Ta3NbV2C6 (P3m1)

This crystal was built from Ta3NbTi2C6 (P3m1; itself made from TaC by substitution) by replacing Ti by V.

We optimised the atoms and lattice with plane-wave r2SCAN in our DFT code, keeping the symmetry. For comparison we relaxed it with the hybrid HSE06 (our DFT code), PBEsol (our DFT code) and the machine-learned potential PET-OMAD-S.

Computing times, on virtual CPUs of a shared AMD EPYC server
Method | k-points | One run
r2SCAN (our DFT code) | 11×11×2 | 33 s on 1 CPU
PBEsol (our DFT code) | 11×11×2 | 26 s on 1 CPU
TPSS (VASP) | 11×11×2 | not given
HSE06 (our DFT code) | 10×10×2 | 57 s on 4 CPUs
HISS (our DFT code) | 10×10×2 | 60 s on 4 CPUs
PET-OMAD-S | n/a | under 1 s on 1 CPU
One run is the wall time to compute the 12-atom cell from scratch, at fixed geometry with those k-points, plus any analysis of its bands, orbitals and charges, which differs between methods.

The formation energy's elemental references include diamond-cubic C. HSE06 tends to make a metal's bands too wide and its moments too large, so a GGA is often nearer to measurement. The density of states is a broadened average over interpolated bands, and can be 20% or more from the value at the Fermi level itself.

The crystal is trigonal (P3m1). Its primitive cell in POSCAR format:
Ta3NbV2C6
1.0
3.1011 0 0
-1.5505 2.6856 0
0 0 15.0551
C V Nb Ta
6 2 1 3
Direct
0.6667 0.3333 0.0857
0 0 0.2605
0.3333 0.6667 0.4153
0.6667 0.3333 0.5851
0 0 0.7409
0.3333 0.6667 0.9126
0.6667 0.3333 0.3358
0.3333 0.6667 0.664
0.3333 0.6667 0.1745
0 0 0.9999
0 0 0.5004
0.6667 0.3333 0.8251

At 0 K, PET-OMAD-S finds it unstable, with imaginary vibration in a supercell of 48 atoms (down to 26i cm⁻¹).

Property | r2SCAN | HSE06 | PBEsol | PET-OMAD-S
Formation energy (eV/atom) | −0.653 | −0.640 | −0.594 | −0.598
Volume per atom (Å³) | 10.45 | 10.28 | 10.26 | 10.25
Bulk modulus (GPa) | n/a | n/a | 328 | 296
Density of states within 0.4 eV of E_F (states/eV per atom) | 0.39 | 0.31 | 0.40 | n/a
Shear modulus (GPa) | n/a | n/a | 223 | 164
Debye temperature from elasticity (K) | n/a | n/a | 685 | 591
Highest phonon at Γ (cm⁻¹) | n/a | n/a | 701 | 697

It has no band gap in r2SCAN, and the states at the Fermi level are mainly V d and Ta d. It has none in HSE06 or HISS either.